Crystal record: AuCuIn2Sn4 (P3m1)

The starting structure is that of AuSn (P6_3/mmc), with 1/2 of the Au replaced by In and 1/4 of the Au replaced by Cu in one ordered arrangement.

Method
Structure relaxed by r2SCAN in the program VASP. Relaxed separately: PBEsol (GPAW), the machine-learned potential PET-MAD-S 1.6 and BEEF-vdW (VASP).

Computing times, on virtual CPUs of a shared Intel Xeon server
Method | k-points | One run
r2SCAN (VASP) | 9×9×3 | not given
r2SCAN (GPAW) | 9×9×3 | 3 min on 8 CPUs
PBEsol (GPAW) | 9×9×3 | 87 s on 4 CPUs
BEEF-vdW (VASP) | 9×9×3 | not given
revTPSS (VASP) | 9×9×3 | not given
PET-MAD-S 1.6 | n/a | under 1 s on 1 CPU
One run is the wall time to compute the 8-atom cell from scratch, at fixed geometry with those k-points, plus any analysis of its bands, orbitals and charges, which differs between methods.

BEEF-vdW is a GGA with nonlocal correlation for dispersion forces, fitted with surface chemistry in mind. The density of states is a broadened average over interpolated bands, and can be 20% or more from the value at the Fermi level itself.

Properties
Method | Formation energy (eV/atom) | Volume per atom (Å³) | Bulk modulus (GPa) | Density of states at E_F (states/eV per atom)
r2SCAN | 0.029 | 24.73 | n/a | 0.37
PBEsol | −0.033 | 24.10 | n/a | 0.38
PET-MAD-S 1.6 | 0.024 | 24.61 | 60 | n/a
BEEF-vdW | 0.029 | 26.72 | n/a | 0.43

It has no band gap in r2SCAN. With 12×12×4 k-points in place of 9×9×3, r2SCAN gives a density of states at E_F of 0.47 states/eV per atom.

Stability
At 0 K, PET-MAD-S 1.6 finds no imaginary vibration in a supercell of 32 atoms. In r2SCAN it is unstable against its elements.

Structure
data_AuCuIn2Sn4
_symmetry_space_group_name_H-M 'P3m1'
_symmetry_Int_Tables_number 156
_cell_length_a 4.377
_cell_length_b 4.377
_cell_length_c 11.926
_cell_angle_alpha 90
_cell_angle_beta 90
_cell_angle_gamma 120
loop_
_atom_site_label
_atom_site_fract_x
_atom_site_fract_y
_atom_site_fract_z
Cu1 0 0 0.7565
In1 0 0 0.2388
In2 0 0 0.5237
Sn1 0.6667 0.3333 0.3805
Sn2 0.3333 0.6667 0.0846
Sn3 0.6667 0.3333 0.8606
Sn4 0.3333 0.6667 0.6743
Au1 0 0 0.9811